Computed properties of Hf2TiNb2N5 (I4mm)

This crystal was derived from Hf2ZrNb2N5 (I4mm; itself made from HfN by substitution) by replacing Zr by Ti.

PBE: plane-wave DFT (VASP), gave the structure
PET-OMAD-S: machine-learned potential, relaxed for itself

Computing times, on virtual CPUs of a shared server
Method | k-points | One run
PBE (VASP) | 10×10×10 | 2.7 min on 6 CPUs
r2SCAN (VASP) | 10×10×10 | 8.3 min on 4 CPUs
PET-OMAD-S | n/a | under 1 s on 1 CPU
One run is the wall time to compute the 10-atom cell from scratch, at fixed geometry with those k-points, plus any analysis of its bands, orbitals and charges, which differs between methods.

The density of states is a broadened average over interpolated bands, and can be 20% or more from the value at the Fermi level itself.

Property | Method and value
Formation energy (eV/atom) | PBE gives −1.459, PET-OMAD-S gives −1.645
Volume per atom (Å³) | PBE gives 10.97, PET-OMAD-S gives 10.69
Bulk modulus (GPa) | PET-OMAD-S gives 274
Density of states at E_F (states/eV per atom) | PBE gives 0.37

It has no band gap in PBE, and the states at the Fermi level are mainly Nb d and Ti d.

At 0 K, PET-OMAD-S finds it unstable, with imaginary vibration in a supercell of 40 atoms (down to 176i cm⁻¹).

The crystal is tetragonal (I4mm). Its primitive cell in extended XYZ format, in Å:
10
Lattice="0 0 3.1374 0 -3.1374 0 11.1456 1.5687 1.5687" pbc="T T T"
N 2.264 0 3.137
N 4.396 -1.569 1.569
N 6.667 0 3.137
N 8.972 -1.569 1.569
N 0 -1.569 1.569
Ti 2.132 -1.569 1.569
Nb 0.135 0 3.137
Nb 6.696 -1.569 1.569
Hf 4.426 0 3.137
Hf 8.894 0 3.137